Ir3RhAl4 (P2/m)

Ir3RhAl4 was built from Co3CuAl4 (P2/m; itself made from Al by substitution) by replacing Co by Ir, then replacing Cu by Rh.

Structure relaxed by r2SCAN in the program VASP. Also run on that structure: RPA@r2SCAN (VASP). Relaxed separately: PBEsol (VASP).

Computing times, on virtual CPUs of a shared Intel Xeon server
Method | k-points | One run
r2SCAN (VASP) | 10×14×5 | not given
PBEsol (VASP) | 10×14×5 | not given
RPA@r2SCAN (VASP) | n/a | not given
PBEsol+DMFT (w2dynamics) | 12×8×4 | 8 min on 8 CPUs
One run is the wall time to compute the 8-atom cell from scratch, at fixed geometry with those k-points, plus any analysis of its bands, orbitals and charges, which differs between methods. The RPA's time for a cell covers about twenty starts of its program, on the primitive cell and several k-meshes, which count as one run. DMFT's k-points and times are for primitive cells, which can have fewer atoms, and one run covers its bands and all the iterations of its loop.

The RPA's numerical error is about 5 meV per atom in a crystal with a clear gap and 15 in one without, or at times three times that, so it doesn't resolve smaller differences. Optical values are for the mean permittivity over polarisations, from direct transitions, broadened by 0.1 eV or more, and lack excitons, local fields and phonons. They have a k-mesh of their own (14×20×8), which can leave them a few per cent off. Free electrons have Gaussian fillings of 0.2 eV here, and an assumed damping of 0.1 eV. In tests on known metals, the reflectance of orange or red light was typically 5 points off, but up to 30 in coloured ones such as copper and gold. In tests on known crystals, the index and extinction at 193 nm were typically 0.1 off, and at times 0.6.

The crystal is monoclinic (P2/m). Its primitive cell in extended XYZ format, in Å:
8
Lattice="-0.7444 0 -4.2106 0 -2.9149 0 -8.279 0 4.023" pbc="T T T"
Al -6.599 0 0.383
Al -2.424 0 -0.571
Al 0 -1.457 0
Al -4.139 0 2.011
Ir -4.512 -1.457 -0.094
Ir -6.205 -1.457 2.51
Ir -2.818 -1.457 -2.698
Rh -0.372 0 -2.105

Property | Method and value
Formation energy (eV/atom) | r2SCAN gives −0.895, PBEsol gives −0.803, RPA@r2SCAN gives −0.819
Volume per atom (Å³) | r2SCAN gives 13.79, PBEsol gives 13.72
Reflectance at 589 nm (%) | r2SCAN gives 53.5, PBEsol gives 54.5
Refractive index at 589 nm | r2SCAN gives 2.74, PBEsol gives 2.78
Extinction coefficient at 193 nm | r2SCAN gives 1.70, PBEsol gives 1.79

It has no band gap in r2SCAN, and the states at the Fermi level are mainly Ir d and Rh d. Dynamical mean-field theory (PBEsol+DMFT in w2dynamics; U = 4.5 eV and J = 0.67 eV on Rh d) describes the paramagnet at 600 K. Such results depend on U and J. The paramagnet is a Fermi liquid. It has a mass enhancement of 1.1 and no large unscreened d moment.

At 0 K, the machine-learned potential PET-MAD-S 1.6 finds no imaginary vibration in a supercell of 64 atoms.